Relaxed structures: InGa2As3

In InGa2As3, one In atom in 4 (site 2 of 2) was replaced by Si, Ti or Zn. All runs used one cell of 24 atoms, in which the atoms and the lattice relaxed.

InGa2As3 (R3), relaxed in PBEsol (VASP):
{"group": "R3", "cell": {"a": 7.087, "c": 20.242}, "sites": [["As", "3a", 0, 0, 0.0429], ["As", "3a", 0, 0, 0.373], ["As", "3a", 0, 0, 0.7007], ["As", "9b", 0.0185, 0.3475, 0.8786], ["Ga", "3a", 0, 0, 0.1666], ["Ga", "9b", 0.005, 0.3339, 0.0001], ["In", "3a", 0, 0, 0.5025], ["In", "3a", 0, 0, 0.8301]]}

Si substituting for In (site 2 of 2) in InGa2As3 (R3), 1 in 4, relaxed in PBEsol (VASP):
24
Lattice="-7.0668 0 0 3.5334 -6.12 0 3.5334 -2.04 13.3182" pbc="T T T"
As -1.104 -5.986 2.402
As 2.203 -4.083 2.402
As -1.099 -2.17 2.402
In 3.533 -6.12 3.281
In -3.533 -2.04 3.291
Ga 0 -4.08 3.405
As 3.533 -6.12 5.899
As 0 -4.08 5.908
As -3.533 -2.04 5.93
Ga -1.2 -6.132 6.667
Ga 2.377 -4.094 6.667
Ga -1.177 -2.015 6.667
As -1.284 -6.231 9.156
As 2.505 -4.117 9.156
As -1.22 -1.892 9.156
Si 3.533 -6.12 9.954
In 0 -4.08 10.028
Ga -3.533 -2.04 10.054
As 3.533 -6.12 12.353
As -3.533 -2.04 12.508
As 0 -4.08 12.627
Ga 2.361 -8.127 13.264
Ga 5.858 -6.132 13.264
Ga 2.381 -4.101 13.264

Ti substituting for In (site 2 of 2) in InGa2As3 (R3), 1 in 4, spin-polarized, relaxed in PBEsol (VASP):
24
Lattice="-7.0669 0 0 3.5334 -6.1201 0 3.5334 -2.04 13.4492" pbc="T T T"
As -1.132 -6.004 2.445
As 2.232 -4.098 2.445
As -1.1 -2.138 2.445
In -3.533 -2.04 3.329
In 3.533 -6.12 3.402
Ga 0 -4.08 3.385
As 0 -4.08 5.891
As 3.533 -6.12 6.013
As -3.533 -2.04 5.956
Ga -1.158 -6.122 6.731
Ga 2.348 -4.062 6.731
Ga -1.189 -2.056 6.731
As -1.224 -6.219 9.198
As 2.465 -4.071 9.198
As -1.24 -1.95 9.198
Ti 3.533 -6.12 10.066
In 0 -4.08 10.119
Ga -3.533 -2.04 10.088
As 3.533 -6.12 12.565
As -3.533 -2.04 12.586
As 0 -4.08 12.742
Ga 2.349 -8.129 13.436
Ga 5.865 -6.141 13.436
Ga 2.386 -4.09 13.436

Zn substituting for In (site 2 of 2) in InGa2As3 (R3), 1 in 4, relaxed in PBEsol (VASP):
24
Lattice="-7.0101 0 0 3.5051 -6.071 0 3.5051 -2.0237 13.4665" pbc="T T T"
As -1.123 -5.949 2.421
As 2.208 -4.069 2.421
As -1.085 -2.124 2.421
In -3.505 -2.024 3.34
In 3.505 -6.071 3.425
Ga 0 -4.047 3.423
As 0 -4.047 5.909
As 3.505 -6.071 6.025
As -3.505 -2.024 5.952
Ga -1.148 -6.079 6.796
Ga 2.333 -4.025 6.796
Ga -1.186 -2.037 6.796
As -1.233 -6.167 9.233
As 2.453 -4.055 9.233
As -1.219 -1.919 9.233
Zn 3.505 -6.071 10.079
In 0 -4.047 10.114
Ga -3.505 -2.024 10.088
As 3.505 -6.071 12.51
As -3.505 -2.024 12.587
As 0 -4.047 12.74
Ga 2.347 -8.034 13.425
Ga 5.784 -6.093 13.425
Ga 2.384 -4.087 13.425

Zn substituting for In (site 2 of 2) in InGa2As3 (R3), 1 in 4, relaxed in r2SCAN (GPAW):
24
Lattice="-7.0316 0 0 3.5158 -6.0896 0 3.5158 -2.0299 13.5015" pbc="T T T"
As -1.127 -5.974 2.431
As 2.222 -4.079 2.431
As -1.094 -2.126 2.431
In 3.516 -6.09 3.427
Ga 0 -4.06 3.421
In -3.516 -2.03 3.355
As 0 -4.06 5.921
As 3.516 -6.09 6.031
As -3.516 -2.03 5.97
Ga -1.154 -6.097 6.813
Ga 2.342 -4.04 6.813
Ga -1.188 -2.041 6.813
As -1.237 -6.183 9.256
As 2.457 -4.069 9.256
As -1.22 -1.927 9.256
Zn 3.516 -6.09 10.112
In 0 -4.06 10.139
Ga -3.516 -2.03 10.114
As 3.516 -6.09 12.549
As -3.516 -2.03 12.621
As 0 -4.06 12.766
Ga 2.355 -8.06 13.463
Ga 5.803 -6.109 13.463
Ga 2.39 -4.099 13.463
